Relaxed structures from a DFT study of Rh on Si's site in Si2ON2 (Cmc21)

They can include metastable forms and reference structures, such as a clean host or a free molecule. Learned potentials proposed many of the starting structures, and made any amorphous part.

A periodic cell (N64O32RhSi63, atomic moments summing to 0.9 μB), relaxed in r2SCAN:
160
Lattice="-8.8846 0 9.712 8.8846 0 9.712 -8.8846 11.0019 0" pbc="T T T"
N -6.365 7.524 0.737
Si -1.589 4.67 2.423
Si -6.021 7.404 2.419
Si -7.342 10.148 2.42
Si -2.965 1.942 2.46
O -4.448 7.098 2.684
O -8.922 9.875 2.697
N 1.956 0.644 3.17
N -2 0.703 3.18
N -2.538 3.451 3.183
N -6.954 6.167 3.173
N -6.413 8.906 3.178
Si -1.585 0.839 4.842
Si 1.566 0.798 4.838
Si -6.027 3.561 4.833
Si -1.576 6.341 4.849
Si -6.023 9.056 4.847
Si -2.884 3.597 4.86
Si -7.32 6.308 4.85
Si -11.768 9.086 4.857
O -0.005 1.135 5.066
O -4.461 3.91 5.1
O -8.889 6.645 5.103
O -4.453 9.402 5.1
N -6.356 2.033 5.567
N 2.493 2.037 5.596
N -2.473 2.096 5.609
N -6.966 4.788 5.597
N -1.96 4.84 5.609
N -6.38 7.541 5.601
N -2.493 7.585 5.613
N -10.851 10.336 5.608
N -6.958 10.291 5.6
Si -5.957 1.903 7.235
Si -2.818 1.947 7.282
Si 2.855 1.894 7.271
Si -7.338 4.637 7.269
Si 1.563 4.644 7.262
Si -1.573 4.695 7.279
Si -11.75 7.426 7.284
Si -6.02 7.395 7.277
Si -2.869 7.439 7.284
Si -7.325 10.149 7.273
Si -10.466 10.176 7.278
Si -1.57 10.205 7.317
O 4.43 1.579 7.518
O -4.387 1.662 7.512
O -8.911 4.32 7.526
O -0.008 4.349 7.511
O -4.44 7.101 7.529
O -8.898 9.829 7.515
N -6.75 0.565 7.908
N -1.924 0.688 8.038
N 1.933 0.655 8.031
N -6.423 3.378 8.022
N -2.465 3.448 8.047
N 2.467 3.396 8.025
N -6.947 6.146 8.024
N 1.948 6.14 8.024
N -10.824 6.188 8.042
N -1.943 6.2 8.039
N -11.395 8.939 8.036
N -6.404 8.905 8.025
N -2.494 8.948 8.048
Rh -7.57 0.872 9.641
Si -1.575 0.831 9.717
Si 1.569 0.807 9.706
Si -6.003 3.564 9.684
Si -2.861 3.588 9.711
Si 2.818 3.573 9.699
Si 5.913 3.622 9.716
Si -10.472 6.329 9.718
Si -7.325 6.298 9.698
Si -1.575 6.341 9.714
Si 1.558 6.308 9.693
Si -14.902 9.031 9.669
Si -11.77 9.087 9.707
Si -6.033 9.053 9.698
Si -2.887 9.081 9.716
Si 7.133 0.901 9.787
O -4.436 3.934 9.912
O 4.358 4.029 9.926
O -0.003 6.683 9.94
O -13.346 9.411 9.929
O -4.464 9.391 9.943
O 0 1.145 9.965
O -8.894 6.63 9.962
O -9.213 1.507 10.33
N -6.953 4.786 10.444
N -6.391 7.537 10.446
N -15.893 10.192 10.445
N 2.507 2.049 10.458
N -6.29 2.065 10.475
N -2.5 2.076 10.475
N 6.092 2.081 10.468
N -10.863 4.818 10.467
N -1.946 4.832 10.472
N 1.86 4.789 10.45
N -11.391 7.582 10.47
N -2.501 7.579 10.469
N -10.849 10.327 10.472
N -6.958 10.294 10.454
N -1.99 10.341 10.473
Si -5.997 1.882 12.147
Si 2.822 1.908 12.144
Si -7.325 4.631 12.118
Si -1.592 4.683 12.148
Si 1.536 4.665 12.132
Si -11.762 7.431 12.145
Si -6.022 7.389 12.118
Si -2.88 7.43 12.141
Si -7.332 10.144 12.126
Si -10.465 10.174 12.143
Si -1.608 10.197 12.145
Si -2.864 1.923 12.152
O -4.425 1.576 12.427
O -8.902 4.333 12.374
O -0.029 4.343 12.409
O -4.449 7.076 12.37
O -8.9 9.806 12.371
O 4.373 1.587 12.498
N -1.923 0.688 12.904
N 1.89 0.66 12.876
N -6.394 3.399 12.886
N -2.515 3.441 12.899
N 2.464 3.426 12.878
N -6.95 6.145 12.868
N -10.829 6.189 12.888
N -1.952 6.194 12.899
N -11.401 8.945 12.903
N -6.39 8.902 12.863
N -2.523 8.943 12.894
Si -7.318 6.295 14.54
Si -6.019 9.032 14.533
Si -1.566 0.837 14.582
Si 1.565 0.793 14.559
Si -6.026 3.55 14.556
Si -2.882 3.581 14.573
Si -1.58 6.333 14.572
Si -11.759 9.095 14.58
O 0.006 1.155 14.845
O -4.458 3.887 14.816
O -8.883 6.649 14.801
O -4.46 9.393 14.81
N -2.495 2.078 15.335
N -6.961 4.786 15.301
N -1.967 4.828 15.329
N -6.367 7.516 15.289
N -2.495 7.581 15.325
N -6.991 10.246 15.263
N -10.833 10.336 15.35
Si -7.283 10.104 16.949
Si -2.887 1.938 17.004
Si -1.596 4.673 17.003
Si -6.003 7.361 16.964
O -4.431 7.061 17.227
O -8.87 9.922 17.288
N -6.398 8.853 17.715
N -1.951 0.716 17.794
N -2.551 3.453 17.762

A periodic cell (N64O32RhSi63, charge +2, atomic moments summing to 0.8 μB), relaxed in r2SCAN:
160
Lattice="-8.8846 0 9.712 8.8846 0 9.712 -8.8846 11.0019 0" pbc="T T T"
N -6.378 7.568 0.756
Si -1.573 4.671 2.426
Si -6.006 7.417 2.437
Si -2.926 1.937 2.461
Si -7.321 10.159 2.467
O -8.898 9.875 2.644
O -4.436 7.105 2.673
N -1.962 0.698 3.174
N 1.95 0.68 3.175
N -2.513 3.443 3.186
N -6.939 6.187 3.188
N -6.387 8.928 3.192
Si -1.579 0.835 4.848
Si -6.014 3.59 4.845
Si 1.566 0.83 4.864
Si -2.87 3.591 4.862
Si -7.315 6.332 4.862
Si -1.568 6.337 4.852
Si -11.753 9.084 4.859
Si -6.003 9.078 4.871
O -0.004 1.153 5.076
O -4.445 3.906 5.114
O -8.882 6.658 5.11
O -4.435 9.41 5.106
N -6.374 2.066 5.598
N -2.489 2.08 5.611
N 2.492 2.071 5.605
N -6.946 4.816 5.614
N -1.943 4.83 5.61
N -6.382 7.567 5.616
N -2.497 7.573 5.61
N -10.827 10.329 5.606
N -6.939 10.32 5.606
Si -5.95 1.957 7.246
Si -2.824 1.93 7.287
Si 2.848 1.92 7.284
Si -7.337 4.673 7.279
Si -1.563 4.687 7.28
Si 1.57 4.67 7.279
Si -11.741 7.425 7.287
Si -6.01 7.416 7.289
Si -2.869 7.418 7.281
Si -10.449 10.174 7.278
Si -7.313 10.169 7.284
Si -1.595 10.182 7.293
O -4.407 1.63 7.546
O 4.419 1.604 7.518
O -8.896 4.326 7.538
O 0.002 4.356 7.524
O -4.439 7.09 7.533
O -8.881 9.835 7.517
N -6.821 0.623 7.979
N -1.923 0.681 8.041
N 1.932 0.677 8.039
N -6.412 3.41 8.048
N -2.462 3.434 8.042
N 2.479 3.426 8.037
N -10.82 6.182 8.043
N -6.94 6.169 8.042
N -1.938 6.188 8.042
N 1.951 6.175 8.038
N -11.375 8.937 8.037
N -6.386 8.928 8.036
N -2.494 8.927 8.041
Si -1.561 0.828 9.717
Si 1.573 0.828 9.715
Si 7.099 0.844 9.714
Rh -7.443 0.935 9.738
Si -2.817 3.587 9.713
Si 2.842 3.588 9.709
Si 5.955 3.617 9.706
Si -5.947 3.652 9.685
Si -10.461 6.325 9.717
Si -7.319 6.33 9.714
Si -1.563 6.34 9.713
Si 1.561 6.328 9.705
Si -14.849 9.033 9.672
Si -11.732 9.084 9.709
Si -6.018 9.076 9.709
Si -2.881 9.062 9.71
O -4.391 3.965 9.924
O 4.398 3.982 9.943
O -13.313 9.424 9.939
O 0.006 1.158 9.971
O -9.15 1.467 10.034
O -8.887 6.637 9.971
O 0.004 6.697 9.951
O -4.446 9.4 9.955
N -6.207 2.108 10.499
N -2.494 2.07 10.472
N 2.503 2.072 10.469
N 6.206 2.078 10.471
N -10.84 4.812 10.467
N -6.929 4.81 10.465
N -1.904 4.826 10.47
N 1.908 4.821 10.467
N -11.382 7.574 10.467
N -6.388 7.564 10.464
N -2.499 7.569 10.472
N -15.813 10.256 10.47
N -10.821 10.323 10.472
N -6.939 10.318 10.466
N -1.963 10.324 10.461
Si 2.845 1.922 12.148
Si -7.312 4.666 12.142
Si -1.565 4.686 12.149
Si 1.56 4.681 12.144
Si -11.745 7.427 12.142
Si -6.012 7.416 12.137
Si -2.872 7.425 12.146
Si -10.443 10.171 12.144
Si -7.314 10.165 12.137
Si -1.599 10.188 12.14
Si -5.95 1.912 12.22
Si -2.828 1.925 12.153
O -4.396 1.567 12.44
O -8.883 4.327 12.37
O -0.002 4.352 12.416
O -4.442 7.09 12.384
O -8.878 9.818 12.385
O 4.404 1.592 12.457
N -1.9 0.687 12.9
N 1.915 0.68 12.896
N -6.372 3.43 12.899
N -2.495 3.444 12.893
N 2.489 3.44 12.892
N -10.817 6.184 12.89
N -6.945 6.175 12.887
N -1.94 6.193 12.901
N -11.384 8.94 12.895
N -6.376 8.93 12.887
N -2.504 8.941 12.895
Si -1.56 0.833 14.578
Si 1.563 0.824 14.567
Si -6.009 3.587 14.581
Si -2.867 3.587 14.566
Si -7.315 6.327 14.56
Si -1.571 6.335 14.574
Si -11.748 9.082 14.568
Si -5.999 9.067 14.554
O -4.439 3.906 14.819
O -8.881 6.661 14.815
O -4.44 9.412 14.823
O 0.007 1.161 14.864
N -2.501 2.073 15.316
N -6.945 4.82 15.319
N -1.944 4.824 15.325
N -6.373 7.559 15.31
N -2.494 7.577 15.326
N -10.82 10.322 15.33
N -6.951 10.302 15.312
Si -2.904 1.943 16.977
Si -1.584 4.671 16.999
Si -5.995 7.387 16.974
Si -7.317 10.101 16.965
O -4.428 7.091 17.244
O -8.888 9.937 17.3
N -2.009 0.685 17.75
N -6.387 8.898 17.734
N -2.527 3.44 17.753

A periodic cell (N64O32RhSi63, charge -4, atomic moments summing to 0.8 μB), relaxed in r2SCAN:
160
Lattice="-8.8846 0 9.712 8.8846 0 9.712 -8.8846 11.0019 0" pbc="T T T"
N -6.317 7.523 0.738
O -0.443 0.869 1.67
Si -10.212 10.444 2.319
Si -2.863 1.91 2.399
Si -1.564 4.669 2.415
Si -6.001 7.45 2.421
Si -7.324 10.191 2.411
O -4.431 7.075 2.689
O -8.83 9.758 2.929
N 2.031 0.669 3.208
N -2.477 3.434 3.179
N -6.935 6.204 3.181
N -6.34 8.937 3.196
N -2.19 0.631 3.308
Si 1.558 0.83 4.823
Si -6 3.597 4.85
Si -2.857 3.581 4.846
Si -1.561 6.334 4.848
Si -11.713 9.119 4.782
Si -1.625 0.826 4.869
Si -7.31 6.343 4.853
Si -6.023 9.093 4.854
O -0.028 1.144 5.058
O -4.425 3.957 5.066
O -8.884 6.653 5.104
O -4.446 9.394 5.142
N -6.342 2.097 5.58
N -2.496 2.1 5.647
N 2.452 2.081 5.63
N -6.931 4.839 5.608
N -1.929 4.826 5.606
N -6.399 7.584 5.621
N -2.497 7.566 5.601
N -6.949 10.331 5.627
N -10.841 10.331 5.658
Si -6.076 1.922 7.311
Si -2.905 1.939 7.302
Si 2.853 1.937 7.285
Si -7.295 4.678 7.29
Si -1.569 4.676 7.282
Si 1.579 4.697 7.283
Si -11.76 7.447 7.269
Si -6.028 7.434 7.288
Si -2.876 7.429 7.281
Si -10.478 10.189 7.309
Si -7.326 10.19 7.288
Si -1.583 10.185 7.291
O -4.468 1.623 7.53
O 4.424 1.635 7.511
O -8.885 4.386 7.501
O 0.007 4.365 7.523
O -4.454 7.092 7.51
O -8.898 9.879 7.568
N -7.104 0.757 7.86
N 2.484 3.447 8.044
N -6.345 3.481 8.027
N -10.841 6.198 8.034
N -6.959 6.205 8.04
N -1.944 6.184 8.033
N 1.949 6.201 8.032
N -6.407 8.943 8.042
N -2.535 8.929 8.02
N -1.975 0.695 8.064
N 1.923 0.699 8.052
N -2.469 3.434 8.051
N -11.385 8.937 8.06
Si 1.541 0.841 9.72
Si -1.622 0.851 9.734
Rh -8.022 1.015 9.721
Si 6.016 3.538 9.709
Si -5.947 3.565 9.728
Si -2.875 3.631 9.714
Si 2.864 3.591 9.714
Si -10.47 6.33 9.709
Si -7.314 6.32 9.719
Si -1.568 6.348 9.71
Si 1.588 6.347 9.711
Si -14.97 9.123 9.732
Si -11.793 9.088 9.723
Si -6.032 9.087 9.715
Si -2.874 9.092 9.71
Si 7.569 0.808 9.777
O 4.434 3.924 9.94
O -4.395 4.14 9.855
O 0.01 6.678 9.939
O -13.354 9.396 9.947
O -4.468 9.402 9.936
O -0.037 1.164 9.97
O -8.894 6.66 9.952
N 6.356 2.047 10.432
N -2.53 7.553 10.443
N -1.964 10.28 10.431
N -6.078 2.121 10.485
N -2.549 2.101 10.485
N 2.459 2.088 10.466
N -10.843 4.822 10.458
N -6.926 4.829 10.464
N -1.881 4.822 10.464
N 1.919 4.82 10.46
N -11.383 7.579 10.473
N -6.398 7.578 10.467
N -15.941 10.191 10.5
N -10.858 10.334 10.481
N -6.967 10.33 10.469
Si -5.966 1.917 12.103
Si 2.847 1.949 12.141
Si -7.286 4.659 12.13
Si -1.566 4.707 12.147
Si 1.571 4.701 12.14
Si -11.755 7.426 12.145
Si -5.987 7.432 12.135
Si -2.823 7.517 12.142
Si -10.466 10.191 12.15
Si -2.881 1.948 12.175
Si -7.315 10.187 12.153
O 4.415 1.69 12.345
O -8.873 4.399 12.381
O 0.004 4.374 12.407
O -4.411 7.146 12.383
O -8.892 9.842 12.375
O -4.403 1.622 12.579
N -1.908 0.709 12.89
N 1.931 0.7 12.896
N -6.4 3.43 12.92
N -2.483 3.466 12.905
N 2.485 3.463 12.889
N -10.817 6.19 12.888
N -6.909 6.186 12.89
N -1.939 6.212 12.889
N -11.397 8.944 12.896
N -6.382 8.941 12.881
N -2.414 8.993 12.859
Si -1.563 0.839 14.58
Si 1.595 0.837 14.602
Si -6.029 3.57 14.569
Si -2.877 3.588 14.577
Si -7.289 6.339 14.559
Si -1.579 6.356 14.561
Si -11.76 9.089 14.576
Si -5.998 9.095 14.56
O 0.01 1.171 14.799
O -4.453 3.903 14.828
O -8.87 6.66 14.793
O -4.42 9.4 14.775
N -2.496 2.083 15.322
N -6.934 4.833 15.328
N -1.959 4.844 15.321
N -6.371 7.577 15.313
N -2.488 7.601 15.317
N -10.843 10.33 15.303
N -6.945 10.304 15.29
Si -2.856 1.897 17.015
Si -1.582 4.68 16.994
Si -6.025 7.473 17
Si -7.367 10.227 17.008
O -8.919 9.719 17.095
O -4.447 7.119 17.225
N -1.985 0.656 17.737
N -2.51 3.443 17.737
N -6.403 8.964 17.745

A periodic cell (N64O32RhSi63, charge -1), relaxed in r2SCAN:
160
Lattice="-8.8846 0 9.712 8.8846 0 9.712 -8.8846 11.0019 0" pbc="T T T"
N -6.351 7.518 0.747
Si -6.02 7.417 2.428
Si -7.346 10.167 2.402
Si -2.966 1.953 2.487
Si -1.585 4.681 2.451
Si -10.485 10.212 2.462
O -4.442 7.109 2.695
O -8.922 9.877 2.733
N 1.959 0.642 3.195
N -2.024 0.704 3.221
N -2.529 3.461 3.209
N -6.946 6.171 3.184
N -6.417 8.914 3.187
Si -6.014 3.56 4.847
Si 1.576 0.793 4.851
Si -1.578 0.851 4.866
Si -2.869 3.612 4.885
Si -7.307 6.308 4.861
Si -1.564 6.355 4.879
Si -11.766 9.1 4.883
Si -6.02 9.061 4.852
O 0.005 1.127 5.094
O -4.448 3.926 5.108
O -8.876 6.649 5.125
O -4.449 9.41 5.124
N -6.33 2.033 5.568
N 2.504 2.029 5.62
N -2.436 2.122 5.639
N -6.96 4.788 5.609
N -1.959 4.86 5.644
N -6.364 7.54 5.612
N -2.477 7.601 5.645
N -6.951 10.288 5.622
N -10.855 10.352 5.64
Si -5.937 1.891 7.251
Si 2.874 1.889 7.291
Si -2.789 1.973 7.308
Si -7.323 4.634 7.284
Si 1.58 4.641 7.281
Si -10.476 4.687 7.321
Si -1.559 4.711 7.311
Si -11.743 7.437 7.31
Si -6.011 7.401 7.289
Si -2.854 7.459 7.316
Si -7.321 10.149 7.29
Si -10.463 10.192 7.306
Si -1.539 10.234 7.367
O 4.451 1.575 7.543
O -4.352 1.736 7.515
O -8.905 4.339 7.541
O 0.006 4.363 7.527
O -8.895 9.836 7.536
O -4.429 7.128 7.552
N -6.64 0.539 7.89
N -6.421 3.378 8.025
N 2.476 3.388 8.046
N -6.936 6.15 8.035
N 1.968 6.133 8.044
N -6.409 8.903 8.045
N -1.906 0.705 8.068
N 1.949 0.65 8.053
N -2.429 3.462 8.087
N -10.813 6.205 8.071
N -1.935 6.214 8.068
N -11.386 8.95 8.064
N -2.48 8.969 8.076
Rh -7.674 0.844 9.574
Si -1.565 0.849 9.748
Si 1.583 0.809 9.726
Si -6.027 3.519 9.701
Si -2.872 3.599 9.738
Si 2.824 3.58 9.721
Si 5.907 3.631 9.747
Si -10.458 6.334 9.747
Si -7.309 6.288 9.712
Si 1.566 6.313 9.71
Si -1.574 6.354 9.744
Si -6.034 9.05 9.715
Si -14.914 9.051 9.689
Si -11.762 9.092 9.737
Si -2.883 9.099 9.745
Si 7.181 0.93 9.876
O -4.452 3.917 9.924
O 4.355 4.077 9.939
O 0.016 1.157 9.994
O -8.878 6.63 9.974
O 0.001 6.686 9.956
O -13.337 9.377 9.952
O -4.466 9.387 9.951
N 2.532 2.047 10.476
N -6.367 2.05 10.476
N -2.485 2.094 10.505
N 6.057 2.09 10.492
N -10.865 4.826 10.497
N -6.953 4.781 10.458
N -1.961 4.849 10.506
N 1.844 4.782 10.465
N -6.382 7.533 10.459
N -11.365 7.591 10.503
N -2.497 7.593 10.498
N -15.903 10.197 10.45
N -10.847 10.344 10.498
N -6.958 10.291 10.471
N -2.012 10.351 10.515
O -9.242 1.474 10.592
Si -6.034 1.878 12.12
Si -7.32 4.628 12.132
Si 1.532 4.67 12.149
Si -6.016 7.385 12.131
Si -7.329 10.146 12.146
Si -2.882 1.932 12.175
Si 2.829 1.914 12.169
Si -1.599 4.69 12.177
Si -11.756 7.444 12.174
Si -2.874 7.441 12.17
Si -10.467 10.188 12.171
O -4.445 1.593 12.422
O -8.9 4.359 12.406
O -0.033 4.353 12.44
O -4.442 7.076 12.389
O -8.901 9.815 12.388
O 4.373 1.608 12.556
N -1.932 0.7 12.936
N 1.893 0.663 12.888
N -6.398 3.397 12.903
N -2.52 3.447 12.932
N 2.463 3.434 12.891
N -6.94 6.145 12.885
N -10.826 6.202 12.921
N -1.946 6.204 12.93
N -6.384 8.899 12.874
N -11.391 8.957 12.938
N -2.522 8.951 12.924
Si -6.022 9.03 14.549
Si 1.576 0.795 14.581
Si -1.557 0.851 14.614
Si -6.022 3.537 14.567
Si -2.879 3.589 14.608
Si -7.303 6.287 14.559
Si -1.57 6.346 14.6
Si -11.75 9.113 14.616
O -4.456 3.881 14.848
O -8.868 6.65 14.824
O -4.462 9.393 14.832
O 0.015 1.175 14.855
N -6.952 4.777 15.32
N -6.348 7.508 15.304
N -7.011 10.232 15.256
N -2.475 2.093 15.377
N -1.966 4.843 15.359
N -2.479 7.598 15.353
N -10.824 10.355 15.395
Si -5.995 7.365 16.985
Si -7.239 10.134 16.966
Si -2.861 1.945 17.052
O -4.419 7.058 17.239
O -8.839 9.961 17.337
N -6.396 8.844 17.73
N -2.548 3.471 17.794
N -1.907 0.746 17.856

A periodic cell (N32O16RhSi31, charge -3, atomic moments summing to 1.7 μB), relaxed in r2SCAN:
80
Lattice="8.8846 -5.5009 0 -8.8846 -5.5009 0 0 -5.5009 -9.712" pbc="T T T"
Si 2.904 -12.995 -9.698
Si -1.564 -10.164 -9.708
Si 1.613 -10.238 -9.701
Si 2.874 -7.486 -9.71
Si -2.826 -7.338 -9.709
Rh 0.949 -15.72 -9.497
O -4.442 -12.597 -9.503
O 4.477 -12.519 -9.526
O 0.028 -9.88 -9.476
N -1.972 -11.668 -8.956
N 1.952 -11.739 -8.951
N 6.998 -11.62 -8.967
N 2.594 -9.048 -8.958
N 6.257 -8.973 -8.958
N -2.467 -8.895 -8.961
N -6.24 -8.937 -8.932
N 1.896 -6.429 -8.914
Si 1.587 -11.898 -7.288
Si -1.566 -11.837 -7.299
Si -5.972 -9.127 -7.318
Si -2.842 -9.058 -7.288
Si 2.873 -9.129 -7.265
Si 5.992 -9.093 -7.297
Si 1.575 -6.371 -7.301
Si -1.534 -6.293 -7.316
O -0.001 -12.17 -7.036
O -4.387 -9.4 -6.958
O 4.441 -9.42 -6.927
O 0.001 -6.651 -6.906
N -2.494 -13.071 -6.535
N 2.483 -13.138 -6.51
N -6.845 -10.391 -6.508
N 1.961 -10.388 -6.521
N -1.908 -10.312 -6.544
N 6.945 -10.303 -6.523
N 2.473 -7.643 -6.495
N -2.474 -7.546 -6.54
Si -1.545 -10.177 -4.866
Si -6.019 -7.49 -4.858
Si -2.857 -7.424 -4.873
Si 6.032 -7.427 -4.86
Si -1.553 -4.675 -4.862
Si 1.617 -4.742 -4.867
Si 1.61 -10.238 -4.834
Si 2.878 -7.491 -4.847
O 0.03 -9.881 -4.627
O -4.439 -7.146 -4.628
O 4.455 -7.127 -4.621
O 0.034 -4.398 -4.637
N 1.939 -11.771 -4.125
N -1.949 -11.675 -4.112
N -6.362 -9.002 -4.096
N 2.538 -8.993 -4.099
N -2.457 -8.925 -4.117
N 6.432 -8.924 -4.09
N -1.971 -6.168 -4.099
N 1.97 -6.239 -4.088
Si 2.833 -9.163 -2.381
Si -2.828 -9.094 -2.432
Si -7.298 -6.366 -2.415
Si 1.595 -6.388 -2.417
Si -1.582 -6.327 -2.426
Si 7.348 -6.323 -2.426
Si -2.868 -3.561 -2.415
Si 2.893 -3.633 -2.424
O 0.007 -12.29 -2.284
O -0.003 -6.611 -2.251
O -4.407 -9.451 -2.226
O 4.456 -9.401 -2.196
N 1.912 -10.389 -1.773
N -1.888 -10.315 -1.707
N -6.376 -7.646 -1.679
N -2.53 -7.556 -1.697
N 2.513 -7.608 -1.673
N 6.407 -7.557 -1.675
N 1.978 -4.878 -1.666
N -1.938 -4.811 -1.668
O -0.313 -8.629 -0.18
Si -1.315 -9.938 -0.046
Si -2.87 -7.452 0

A periodic cell (N32O16RhSi31, charge +2, net moment 1 μB), relaxed in HSE06:
80
Lattice="8.8846 -5.5009 0 -8.8846 -5.5009 0 0 -5.5009 -9.712" pbc="T T T"
Rh 1.48 -15.563 -9.681
O -0.22 -15.062 -9.452
O -4.466 -12.522 -9.499
O 4.498 -12.548 -9.525
O 0.005 -9.864 -9.458
N -2.644 -14.424 -8.953
N -6.928 -11.708 -8.967
N -1.947 -11.692 -8.952
N 1.967 -11.691 -8.96
N 6.952 -11.676 -8.966
N -2.483 -8.94 -8.954
N 2.492 -8.932 -8.961
N -6.201 -8.901 -8.93
Si -1.558 -11.841 -7.282
Si 1.57 -11.842 -7.285
Si -2.816 -9.085 -7.275
Si 2.854 -9.091 -7.277
Si 5.97 -9.063 -7.255
Si -1.595 -6.31 -7.284
Si -5.934 -9.089 -7.194
Si 1.552 -6.335 -7.233
O 0.012 -12.205 -7.064
O -0.012 -6.627 -7.076
O -4.386 -9.439 -6.996
O 4.409 -9.404 -6.989
N -2.506 -13.061 -6.526
N 2.525 -13.069 -6.532
N -6.93 -10.318 -6.544
N -1.887 -10.32 -6.529
N 1.92 -10.328 -6.534
N 6.918 -10.308 -6.539
N -2.489 -7.565 -6.534
N 2.486 -7.571 -6.536
Si -1.555 -10.169 -4.852
Si 1.563 -10.172 -4.864
Si -5.988 -7.425 -4.857
Si -2.86 -7.417 -4.861
Si 2.885 -7.409 -4.865
Si 6.02 -7.416 -4.853
Si -1.581 -4.668 -4.866
Si 1.554 -4.67 -4.857
O 0.012 -9.846 -4.564
O -4.432 -7.099 -4.603
O 4.445 -7.094 -4.603
O -0.007 -4.345 -4.641
N -1.935 -11.68 -4.1
N 1.953 -11.686 -4.108
N -6.398 -8.934 -4.117
N -2.49 -8.928 -4.112
N 2.51 -8.932 -4.117
N 6.394 -8.927 -4.103
N -1.946 -6.174 -4.107
N 1.942 -6.183 -4.112
Si -2.894 -9.061 -2.454
Si 2.952 -9.025 -2.482
Si -7.327 -6.419 -2.474
Si 2.866 -3.624 -2.457
Si -1.579 -6.338 -2.438
Si 1.539 -6.341 -2.448
Si 7.293 -6.313 -2.433
Si -2.822 -3.586 -2.433
O -4.457 -9.405 -2.198
O 4.475 -9.386 -2.164
O -0.012 -6.69 -2.194
O 0 -12.036 -2.133
N 2.067 -10.379 -1.7
N -2.015 -10.323 -1.678
N -6.415 -7.613 -1.69
N -2.516 -7.568 -1.677
N 2.466 -7.599 -1.668
N 6.441 -7.589 -1.673
N -1.931 -4.833 -1.671
N 1.944 -4.849 -1.679
Si -2.893 -7.392 -0.012
Si 2.944 -7.341 -0.041
Si -1.565 -4.689 0.001
Si 1.561 -4.685 -0.011
Si 7.114 -4.658 -0.01
Si 2.908 -1.979 -0.05
Si -2.82 -1.942 -0.011

A periodic cell (N32O16RhSi31, charge +1), relaxed in HSE06:
80
Lattice="8.8846 -5.5009 0 -8.8846 -5.5009 0 0 -5.5009 -9.712" pbc="T T T"
Si 7.121 -10.137 -9.709
O -4.491 -12.503 -9.514
O 4.493 -12.544 -9.523
O 0.007 -9.869 -9.458
O -0.249 -15.021 -9.39
N -7 -11.73 -8.975
N -1.962 -11.685 -8.957
N 1.965 -11.69 -8.961
N 6.952 -11.664 -8.959
N -2.479 -8.928 -8.954
N 2.502 -8.933 -8.963
N 6.202 -8.916 -8.957
N -6.207 -8.91 -8.94
Si -1.561 -11.834 -7.289
Si 1.574 -11.845 -7.289
Si -2.819 -9.076 -7.275
Si 2.847 -9.083 -7.279
Si 5.957 -9.055 -7.257
Si -1.584 -6.3 -7.278
Si 1.556 -6.331 -7.268
Si -5.938 -9.099 -7.224
O 0.008 -12.199 -7.072
O -4.382 -9.43 -6.987
O 4.403 -9.398 -6.968
O -0.013 -6.611 -7.026
N -2.509 -13.052 -6.528
N 2.522 -13.078 -6.539
N -6.919 -10.324 -6.544
N -1.886 -10.313 -6.532
N 1.921 -10.33 -6.537
N 6.912 -10.296 -6.538
N -2.488 -7.556 -6.534
N 2.476 -7.572 -6.533
Si -1.548 -10.162 -4.854
Si 1.577 -10.176 -4.86
Si -5.997 -7.434 -4.862
Si -2.861 -7.411 -4.862
Si 2.88 -7.417 -4.868
Si 6.02 -7.403 -4.853
Si -1.576 -4.659 -4.868
Si 1.565 -4.681 -4.867
O 0.019 -9.843 -4.574
O -4.435 -7.107 -4.609
O 4.445 -7.084 -4.613
O 0 -4.35 -4.646
N -1.936 -11.667 -4.098
N 1.953 -11.695 -4.116
N -6.392 -8.944 -4.121
N -2.479 -8.918 -4.11
N 2.524 -8.938 -4.12
N 6.41 -8.911 -4.105
N -1.953 -6.163 -4.107
N 1.941 -6.19 -4.109
Si -2.892 -9.059 -2.452
Si 2.937 -9.057 -2.466
Si -7.301 -6.383 -2.458
Si 2.861 -3.619 -2.453
Si -1.58 -6.331 -2.436
Si 1.549 -6.349 -2.442
Si 7.313 -6.302 -2.428
Si -2.818 -3.567 -2.434
O 0.011 -12.049 -2.153
O -4.454 -9.412 -2.213
O 4.49 -9.352 -2.181
O -0.013 -6.687 -2.197
N 2.087 -10.385 -1.728
N -2 -10.311 -1.672
N -6.422 -7.625 -1.692
N -2.525 -7.559 -1.678
N 2.472 -7.6 -1.669
N 6.452 -7.574 -1.669
N 1.945 -4.853 -1.679
N -1.926 -4.821 -1.673
Rh 1.432 -10.035 -0.007
Si -2.927 -7.383 -0.013
Si 2.933 -7.363 -0.034
Si -1.565 -4.681 0
Si 1.572 -4.682 -0.008
Si -2.824 -1.926 -0.009
Si 2.859 -1.94 -0.04
